Relaxed structures: SrPtZn

Films of SrPtZn with (100) faces were cut to different thicknesses. Each has the bulk's composition, and bare surfaces. Indices refer to the conventional cell of the ordered crystal (P4/nmm). The in-plane lattice was held at the bulk's, and all atoms relaxed.

The (100) surface of SrPtZn (P4/nmm), 4.3 Å film, relaxed in r2SCAN:
6
Lattice="4.3743 0 0 0 7.1616 0 0 0 15.1658" pbc="T T F"
Sr 0 4.55 6.281
Zn 2.187 0.419 6.638
Pt 0 1.59 7.015
Pt 2.187 5.571 8.151
Zn 0 6.743 8.528
Sr 2.187 2.611 8.885

The (100) surface of SrPtZn (P4/nmm), 4.3 Å film, relaxed in PBEsol:
6
Lattice="4.3318 0 0 0 7.0949 0 0 0 15.1658" pbc="T T F"
Sr 0 4.514 6.288
Zn 2.166 0.408 6.646
Pt 0 1.601 7.016
Pt 2.166 5.493 8.15
Zn 0 6.687 8.52
Sr 2.166 2.581 8.878

The (100) surface of SrPtZn (P4/nmm), 4.3 Å film, relaxed in r2SCAN+SOC:
6
Lattice="4.3731 0 0 0 7.1451 0 0 0 15.1658" pbc="T T F"
Sr 0 4.536 6.278
Zn 2.187 0.425 6.635
Pt 0 1.578 7.021
Pt 2.187 5.567 8.145
Zn 0 6.72 8.531
Sr 2.187 2.609 8.888

The (100) surface of SrPtZn (P4/nmm), 6.5 Å film, relaxed in r2SCAN:
9
Lattice="4.3743 0 0 0 7.1616 0 0 0 17.3315" pbc="T T F"
Sr 0 4.742 6.496
Zn 2.187 0.112 6.559
Pt 0 1.391 6.627
Sr 2.187 2.435 8.666
Pt 2.187 5.63 8.666
Zn 0 7.105 8.666
Pt 0 1.391 10.704
Zn 2.187 0.112 10.773
Sr 0 4.742 10.836

The (100) surface of SrPtZn (P4/nmm), 6.5 Å film, relaxed in PBEsol:
9
Lattice="4.3318 0 0 0 7.0949 0 0 0 17.3315" pbc="T T F"
Sr 0 4.683 6.527
Zn 2.166 0.111 6.591
Pt 0 1.402 6.637
Sr 2.166 2.411 8.666
Pt 2.166 5.562 8.666
Zn 0 7.039 8.666
Zn 2.166 0.111 10.74
Pt 0 1.402 10.695
Sr 0 4.683 10.805

The (100) surface of SrPtZn (P4/nmm), 6.5 Å film, relaxed in r2SCAN+SOC:
9
Lattice="4.3731 0 0 0 7.1451 0 0 0 17.3315" pbc="T T F"
Sr 0 4.731 6.496
Zn 2.187 0.116 6.57
Pt 0 1.379 6.619
Sr 2.187 2.433 8.666
Pt 2.187 5.623 8.666
Zn 0 7.09 8.666
Pt 0 1.379 10.713
Zn 2.187 0.116 10.761
Sr 0 4.731 10.836

The (100) surface of SrPtZn (P4/nmm), 8.7 Å film, relaxed in r2SCAN:
12
Lattice="4.3743 0 0 0 7.1616 0 0 0 19.4973" pbc="T T F"
Zn 2.187 0.293 6.532
Sr 0 4.82 6.462
Pt 0 1.558 6.68
Pt 2.187 5.77 8.538
Zn 0 0.039 8.709
Sr 2.187 2.465 8.734
Sr 0 4.696 10.763
Zn 2.187 7.123 10.788
Pt 0 1.392 10.96
Pt 2.187 5.604 12.817
Sr 2.187 2.341 13.036
Zn 0 6.868 12.966

The (100) surface of SrPtZn (P4/nmm), 8.7 Å film, relaxed in PBEsol:
12
Lattice="4.3318 0 0 0 7.0949 0 0 0 19.4973" pbc="T T F"
Sr 0 4.762 6.5
Zn 2.166 0.303 6.589
Pt 0 1.572 6.711
Pt 2.166 5.693 8.546
Zn 0 0.037 8.718
Sr 2.166 2.447 8.755
Sr 0 4.647 10.742
Zn 2.166 7.058 10.779
Pt 0 1.402 10.951
Pt 2.166 5.522 12.786
Zn 0 6.792 12.908
Sr 2.166 2.332 12.997

The (100) surface of SrPtZn (P4/nmm), 8.7 Å film, relaxed in r2SCAN+SOC:
12
Lattice="4.3731 0 0 0 7.1451 0 0 0 19.4973" pbc="T T F"
Zn 2.187 0.297 6.546
Sr 0 4.806 6.462
Pt 0 1.541 6.675
Pt 2.187 5.76 8.535
Zn 0 0.039 8.712
Sr 2.187 2.462 8.736
Sr 0 4.683 10.761
Zn 2.187 7.107 10.785
Pt 0 1.386 10.962
Pt 2.187 5.604 12.822
Sr 2.187 2.339 13.035
Zn 0 6.848 12.951

The (100) surface of SrPtZn (P4/nmm), 10.8 Å film, relaxed in r2SCAN:
15
Lattice="4.3743 0 0 0 7.1616 0 0 0 21.6631" pbc="T T F"
Sr 0 4.73 6.478
Zn 2.187 0.192 6.56
Pt 0 1.474 6.657
Pt 2.187 5.677 8.574
Sr 2.187 2.419 8.708
Zn 0 7.1 8.652
Pt 0 1.321 10.832
Sr 0 4.739 10.832
Zn 2.187 7.064 10.832
Sr 2.187 2.419 12.955
Zn 0 7.1 13.011
Pt 2.187 5.677 13.089
Pt 0 1.474 15.006
Zn 2.187 0.192 15.103
Sr 0 4.73 15.185

The (100) surface of SrPtZn (P4/nmm), 10.8 Å film, relaxed in PBEsol:
15
Lattice="4.3318 0 0 0 7.0949 0 0 0 21.6631" pbc="T T F"
Sr 0 4.676 6.527
Zn 2.166 0.194 6.614
Pt 0 1.486 6.695
Pt 2.166 5.6 8.595
Sr 2.166 2.4 8.735
Zn 0 7.031 8.672
Pt 0 1.329 10.832
Sr 0 4.686 10.832
Zn 2.166 6.994 10.832
Sr 2.166 2.4 12.928
Zn 0 7.031 12.991
Pt 2.166 5.6 13.068
Zn 2.166 0.194 15.049
Pt 0 1.486 14.968
Sr 0 4.676 15.136

The (100) surface of SrPtZn (P4/nmm), 10.8 Å film, relaxed in r2SCAN+SOC:
15
Lattice="4.3731 0 0 0 7.1451 0 0 0 21.6631" pbc="T T F"
Sr 0 4.718 6.474
Zn 2.187 0.198 6.564
Pt 0 1.462 6.649
Pt 2.187 5.67 8.57
Zn 0 7.084 8.65
Sr 2.187 2.416 8.709
Pt 0 1.309 10.832
Sr 0 4.728 10.832
Zn 2.187 7.046 10.832
Sr 2.187 2.416 12.954
Zn 0 7.084 13.013
Pt 2.187 5.67 13.093
Pt 0 1.462 15.014
Zn 2.187 0.198 15.099
Sr 0 4.718 15.189
